Relaxed structures: MoP

Biaxial strain was applied to MoP in the (0001) plane. Positive strain is tensile. The atoms and the rest of the lattice relaxed, so that the only stress is the imposed one.

MoP (P-6m2), -2.4% biaxial strain in the (0001) plane, relaxed in PBEsol (VASP):
{"group": "P-6m2", "cell": {"a": 3.131, "c": 3.226}, "sites": [["Mo", "1e", "2/3", "1/3", 0], ["P", "1b", 0, 0, 0.5]]}

MoP (P-6m2), -1.2% biaxial strain in the (0001) plane, relaxed in PBEsol (VASP):
{"group": "P-6m2", "cell": {"a": 3.169, "c": 3.199}, "sites": [["Mo", "1e", "2/3", "1/3", 0], ["P", "1b", 0, 0, 0.5]]}

MoP (P-6m2), +1.2% biaxial strain in the (0001) plane, relaxed in PBEsol (VASP):
{"group": "P-6m2", "cell": {"a": 3.246, "c": 3.151}, "sites": [["Mo", "1e", "2/3", "1/3", 0], ["P", "1b", 0, 0, 0.5]]}

MoP (P-6m2), +2.4% biaxial strain in the (0001) plane, relaxed in PBEsol (VASP):
{"group": "P-6m2", "cell": {"a": 3.285, "c": 3.128}, "sites": [["Mo", "1e", "2/3", "1/3", 0], ["P", "1b", 0, 0, 0.5]]}

MoP (P-6m2), +2.4% biaxial strain in the (0001) plane, other dimensions held, relaxed in PBEsol (VASP):
{"group": "P-6m2", "cell": {"a": 3.285, "c": 3.174}, "sites": [["Mo", "1e", "2/3", "1/3", 0], ["P", "1b", 0, 0, 0.5]]}
